NaCaSbCl6 (P312)

NaCaSbCl6 was built from CsCaSbCl6 (P312) by replacing Cs by Na.

Structure relaxed by HSE06 in the program VASP. Also run on that structure: TASK (GPAW). Relaxed separately: r2SCAN (VASP) and the machine-learned potential PET-OMat-S.

Computing times, on virtual CPUs of a shared Intel Xeon server
Method | k-points | One run
HSE06 (VASP) | 3×3×3 | not given
r2SCAN (VASP) | 4×4×3 | not given
TASK (GPAW) | 4×4×3 | 3 min on 2 CPUs
MS2 (GPAW) | 4×4×3 | 4.3 min on 2 CPUs
TASK (VASP) | 4×4×3 | not given
B3PW91 (VASP) | 2×2×2 | not given
HSE06+BSE (VASP) | 4×4×3 | not given
PET-OMat-S | n/a | under 1 s on 1 CPU
One run is the wall time to compute the 9-atom cell from scratch, at fixed geometry with those k-points, plus any analysis of its bands, orbitals and charges, which differs between methods. Semilocal runs correct the energies, forces and stresses of HSE06 (VASP) for a coarse k-mesh, and a single run's time leaves them out. The time of a method with +BSE in its name includes its semilocal bands and screening, but not the run whose gap it borrows.

Spin-orbit coupling is left out of the properties listed below, though the crystal holds Sb. TASK is a meta-GGA for band gaps, whose exchange depends strongly on the kinetic energy density, with LDA correlation. The HSE06 k-mesh is coarse, which can put its gap about 0.05 eV off.

data_NaCaSbCl6
_symmetry_space_group_name_H-M 'P312'
_symmetry_Int_Tables_number 149
_cell_length_a 6.94
_cell_length_b 6.94
_cell_length_c 6.209
_cell_angle_alpha 90
_cell_angle_beta 90
_cell_angle_gamma 120
loop_
_atom_site_label
_atom_site_fract_x
_atom_site_fract_y
_atom_site_fract_z
Cl1 0.6545 0.0094 0.2612
Ca1 0.3333 0.6667 0.5
Sb1 0.6667 0.3333 0.5
Na1 0 0 0

Na has 6 Cl at 2.92 Å; Ca has 6 Cl at 2.74 Å; Sb has 6 Cl at 2.66 Å.

Property | HSE06 | r2SCAN | PET-OMat-S | TASK
Band gap (eV) | 4.24 | 3.65 | n/a | 4.45
Formation energy (eV/atom) | −1.652 | −1.800 | −1.773 | n/a
Volume per atom (Å³) | 28.77 | 27.83 | 29.43 | n/a
Bulk modulus (GPa) | n/a | n/a | 16 | n/a
Harmonic-mean electron mass (m_e) | 1.132 | 1.227 | n/a | 2.250
Harmonic-mean hole mass (m_e) | n/a | 1.49 | n/a | n/a

In HSE06 the gap is direct. Local-orbital optB88-vdW in the program SIESTA has no result, as it relaxes the parent to another structure. Excitons were added by the Bethe-Salpeter equation (HSE06+BSE, in VASP), on PBEsol bands moved rigidly to the gap of HSE06. In tests, such excitons' binding energies lay up to 35% above those of published calculations. The ions are held still. In a polar crystal their screening weakens the real binding, at times severalfold if it is well under 1 eV. The equation's k-mesh and limited bands can put its refractive index 5% off, or 10% near the absorption edge. HSE06's gap is often 1 to 3 eV too narrow in a wide-gap crystal, and about 1 eV in a thin film, which puts the excitons too low by as much, and an index up to 15% too high. In HSE06+BSE, the lowest direct exciton's binding energy is 0.83 eV, the lowest bright exciton's energy is 3.42 eV and the mean refractive index at 589 nm is 2.14. The binding energy counts from the smallest direct gap, and that exciton is bright.

At 0 K, PET-OMat-S finds no imaginary vibration in a supercell of 72 atoms.